Crystal record: Sc2Ni8ZnAu (P-4m2)

Sc2Ni8ZnAu was built from ScNi4Cu (F-43m) by replacing Cu by Zn, then making a 1 + 1 superlattice of Zn and Au (001) planes.

The geometry is from r2SCAN (VASP, 450 eV cutoff) under symmetry constraints. Single-point runs followed with mBEEF (VASP). Values from PBEsol (VASP) and the machine-learned potential SevenNet-0 follow a separate relaxation.

Computing times, on virtual CPUs of a shared AMD EPYC server
Method | k-points | One run
r2SCAN (VASP) | 7×7×5 | not given
r2SCAN (GPAW) | 7×7×5 | 11 min on 8 CPUs
PBEsol (VASP) | 7×7×5 | not given
mBEEF (VASP) | 7×7×5 | not given
MS2 (VASP) | 7×7×5 | not given
SevenNet-0 | n/a | under 1 s on 1 CPU
One run is the wall time to compute the 12-atom cell from scratch, at fixed geometry with those k-points, plus any analysis of its bands, orbitals and charges, which differs between methods.

The properties listed below are for a state with no moment on Ni. mBEEF is a meta-GGA that was fitted to molecules, solids and adsorption together. The density of states is a broadened average over interpolated bands, and can be 20% or more from the value at the Fermi level itself.

The crystal is tetragonal (P-4m2). Its primitive cell in POSCAR format:
Sc2Ni8ZnAu
1.0
4.7542 0 0
0 4.7542 0
0 0 6.7294
Sc Ni Au Zn
2 8 1 1
Direct
0 0 0.0027
0.5 0.5 0.4973
0 0.7483 0.3798
0.5 0.2539 0.8719
0.7517 0.5 0.1202
0.2461 0 0.6281
0 0.2517 0.3798
0.5 0.7461 0.8719
0.2483 0.5 0.1202
0.7539 0 0.6281
0.5 0 0.25
0 0.5 0.75

Formation energy (eV/atom): r2SCAN gives −0.395, PBEsol gives −0.428, SevenNet-0 gives −0.404
Volume per atom (Å³): r2SCAN gives 12.67, PBEsol gives 12.49, SevenNet-0 gives 13.06
Bulk modulus (GPa): SevenNet-0 gives 165
Density of states within 0.4 eV of E_F (states/eV per atom): r2SCAN gives 0.81, PBEsol gives 0.90, mBEEF gives 0.74

It has no band gap in r2SCAN, and the states at the Fermi level are mainly Ni d. The hybrid HSE06 in the program VASP has no result, as it failed a test of convergence.

At 0 K, SevenNet-0 finds no imaginary vibration in a supercell of 48 atoms.